Relaxed structures: MoSi2

In MoSi2, one Si atom in 18 was replaced by S, Ni or Cu. All runs used one cell of 27 atoms, in which the atoms and the lattice relaxed.

MoSi2 (P6222), relaxed in r2SCAN+SOC:
{"group": "P6_222", "cell": {"a": 4.584, "c": 6.577}, "sites": [["Mo", "3c", 0, 0.5, "2/3"], ["Si", "6i", 0.1639, 0.3277, 0]]}

S substituting for Si in MoSi2 (P6222), 1 in 18, relaxed in r2SCAN:
27
Lattice="6.8883 3.9794 -0.0253 0 -7.9589 0 -4.5681 0 -6.5884" pbc="T T T"
Si -2.22 -5.259 -6.594
Mo 0.021 -3.961 -6.602
Si 0.022 1.296 -6.601
Si -1.151 -4.629 -4.387
Mo -1.137 -1.979 -4.393
Mo 3.469 -1.98 -4.398
Si 1.137 -0.669 -4.4
Si -1.096 0.653 -4.392
Si 3.489 0.652 -4.423
Mo 1.181 1.977 -4.431
Si 3.433 3.332 -4.429
Si 1.161 -3.349 -4.35
Si 1.159 0.631 -2.264
Mo -1.149 -5.959 -2.216
Si 1.183 -4.648 -2.213
Si -1.169 -3.327 -2.191
Si 3.416 -3.327 -2.222
Mo 1.139 -2.003 -2.183
Si -1.112 -0.648 -2.185
Si 3.471 -0.65 -2.226
Mo 3.457 2.001 -2.221
S 0 -6.597 0
Mo 0 -4.019 0
Si 2.298 -2.684 -0.013
Si 0 -1.345 0
Si 4.54 -1.279 -0.02
Mo 2.299 0.018 -0.012

S substituting for Si in MoSi2 (P6222), 1 in 18, relaxed in PBEsol:
27
Lattice="6.8688 3.9676 -0.0258 0 -7.9352 0 -4.5547 0 -6.5762" pbc="T T T"
Si -2.22 -5.252 -6.582
Mo 0.024 -3.947 -6.589
Si 0.025 1.291 -6.59
Si -1.145 -4.616 -4.382
Si 1.163 -3.333 -4.352
Mo -1.135 -1.973 -4.387
Mo 3.459 -1.974 -4.389
Si 1.138 -0.67 -4.39
Si -1.094 0.652 -4.386
Si 3.478 0.652 -4.413
Mo 1.181 1.969 -4.425
Si 3.427 3.322 -4.421
Mo -1.145 -5.942 -2.213
Si 1.176 -4.638 -2.212
Si -1.164 -3.316 -2.189
Si 3.408 -3.316 -2.216
Mo 1.134 -1.998 -2.177
Si -1.113 -0.645 -2.181
Si 3.459 -0.649 -2.22
Si 1.151 0.635 -2.25
Mo 3.449 1.995 -2.215
S 0 -6.568 0
Mo 0 -4.02 0
Si 2.289 -2.676 -0.012
Si 0 -1.33 0
Si 4.534 -1.284 -0.02
Mo 2.29 0.02 -0.013

Ni substituting for Si in MoSi2 (P6222), 1 in 18, relaxed in r2SCAN:
27
Lattice="6.9409 3.9948 0.0231 0 -7.9897 0 -4.6497 0 -6.4906" pbc="T T T"
Si -2.342 -2.703 -6.477
Mo -2.269 -0.038 -6.458
Si 0.141 -1.401 -6.444
Si -1.222 -4.642 -4.362
Si 1.214 -3.315 -4.434
Mo -1.168 -1.998 -4.323
Si 1.138 -0.635 -4.285
Si -1.111 0.633 -4.322
Si 3.48 0.653 -4.292
Mo 1.154 1.987 -4.314
Si 3.426 3.349 -4.32
Mo 3.473 -1.99 -4.238
Mo -1.182 -5.985 -2.229
Si 1.154 -4.63 -2.182
Si -1.189 -3.341 -2.175
Mo 1.137 -2.007 -2.154
Si 3.402 -3.362 -2.146
Si -1.135 -0.645 -2.147
Si 3.513 -0.647 -2.106
Mo 3.46 1.997 -2.145
Si 1.077 0.68 -2.033
Ni 0 -6.689 0
Si 2.15 -5.396 -0.023
Mo 0 -3.952 0
Mo 4.561 -4.033 -0.009
Si 0 -1.121 0
Si 4.633 1.292 0.01

Ni substituting for Si in MoSi2 (P6222), 1 in 18, relaxed in PBEsol:
27
Lattice="6.9215 3.9861 0.0233 0 -7.9721 0 -4.6368 0 -6.4806" pbc="T T T"
Si -2.336 -2.694 -6.468
Si 0.141 -1.399 -6.435
Mo -2.265 -0.038 -6.448
Si -1.214 -4.633 -4.355
Si 1.21 -3.307 -4.427
Mo -1.165 -1.993 -4.318
Si 1.136 -0.632 -4.276
Si -1.113 0.634 -4.316
Si 3.468 0.652 -4.285
Mo 1.151 1.982 -4.306
Si 3.42 3.339 -4.311
Mo 3.463 -1.986 -4.232
Mo -1.178 -5.972 -2.225
Si 1.148 -4.618 -2.181
Si -1.183 -3.334 -2.172
Mo 1.134 -2.004 -2.152
Si 3.397 -3.352 -2.141
Si -1.136 -0.647 -2.146
Si 3.499 -0.647 -2.102
Mo 3.45 1.993 -2.14
Si 1.074 0.68 -2.03
Ni 0 -6.67 0
Si 2.144 -5.385 -0.022
Mo 4.55 -4.024 -0.009
Mo 0 -3.94 0
Si 0 -1.127 0
Si 4.62 1.292 0.01

Cu substituting for Si in MoSi2 (P6222), 1 in 18, relaxed in r2SCAN:
27
Lattice="6.9362 3.9965 0.0198 0 -7.9929 0 -4.6432 0 -6.5056" pbc="T T T"
Si -2.332 -2.697 -6.497
Si 0.087 -1.369 -6.482
Mo -2.268 -0.038 -6.493
Si -1.219 -4.644 -4.356
Si 1.201 -3.332 -4.404
Mo -1.165 -1.997 -4.329
Si 1.139 -0.65 -4.312
Si -1.12 0.633 -4.333
Si 3.481 0.658 -4.31
Mo 1.155 1.987 -4.325
Si 3.426 3.36 -4.339
Mo 3.468 -1.986 -4.25
Mo -1.175 -5.982 -2.236
Si 1.154 -4.647 -2.174
Si 3.413 -3.363 -2.153
Si -1.188 -3.338 -2.175
Mo 1.138 -2.009 -2.161
Mo 3.458 1.999 -2.157
Si -1.133 -0.637 -2.147
Si 3.512 -0.647 -2.13
Si 1.092 0.664 -2.081
Cu 0 -6.672 0
Si 2.206 -5.365 -0.004
Mo 4.561 -4.035 0.007
Mo 0 -3.946 0
Si 0 -1.204 0
Si 4.625 1.299 0.011

Cu substituting for Si in MoSi2 (P6222), 1 in 18, relaxed in PBEsol:
27
Lattice="6.9187 3.9875 0.0198 0 -7.975 0 -4.6315 0 -6.4938" pbc="T T T"
Si -2.327 -2.689 -6.485
Si 0.089 -1.369 -6.47
Mo -2.264 -0.038 -6.48
Si 1.198 -3.322 -4.398
Si -1.212 -4.635 -4.349
Mo -1.162 -1.992 -4.322
Si 1.138 -0.647 -4.302
Si -1.12 0.634 -4.326
Si 3.47 0.657 -4.302
Mo 1.152 1.982 -4.317
Si 3.421 3.349 -4.328
Mo 3.459 -1.983 -4.244
Mo -1.172 -5.97 -2.23
Si 1.149 -4.634 -2.172
Si -1.183 -3.33 -2.172
Mo 1.135 -2.005 -2.157
Mo 3.449 1.995 -2.152
Si 3.408 -3.353 -2.148
Si -1.134 -0.638 -2.146
Si 3.499 -0.648 -2.125
Si 1.089 0.665 -2.076
Cu 0 -6.656 0
Si 2.199 -5.356 -0.004
Mo 4.551 -4.026 0.006
Mo 0 -3.937 0
Si 0 -1.203 0
Si 4.614 1.299 0.011

Cu substituting for Si in MoSi2 (P6222), 1 in 18, relaxed in r2SCAN+SOC:
27
Lattice="6.9365 3.9967 0.0199 0 -7.9934 0 -4.6434 0 -6.5049" pbc="T T T"
Si -2.332 -2.697 -6.496
Si 0.087 -1.369 -6.481
Mo -2.268 -0.038 -6.492
Si -1.219 -4.644 -4.356
Si 1.202 -3.332 -4.404
Mo -1.165 -1.997 -4.328
Si 1.139 -0.65 -4.311
Si -1.12 0.633 -4.332
Si 3.481 0.658 -4.31
Mo 1.155 1.987 -4.325
Si 3.426 3.36 -4.338
Mo 3.468 -1.986 -4.249
Mo -1.175 -5.983 -2.236
Si 1.154 -4.647 -2.174
Si 3.413 -3.364 -2.153
Si -1.188 -3.338 -2.175
Mo 1.138 -2.01 -2.16
Mo 3.458 2 -2.157
Si -1.132 -0.637 -2.147
Si 3.512 -0.647 -2.129
Si 1.091 0.664 -2.081
Cu 0 -6.673 0
Si 2.206 -5.365 -0.004
Mo 4.561 -4.035 0.007
Mo 0 -3.946 0
Si 0 -1.204 0
Si 4.625 1.299 0.011
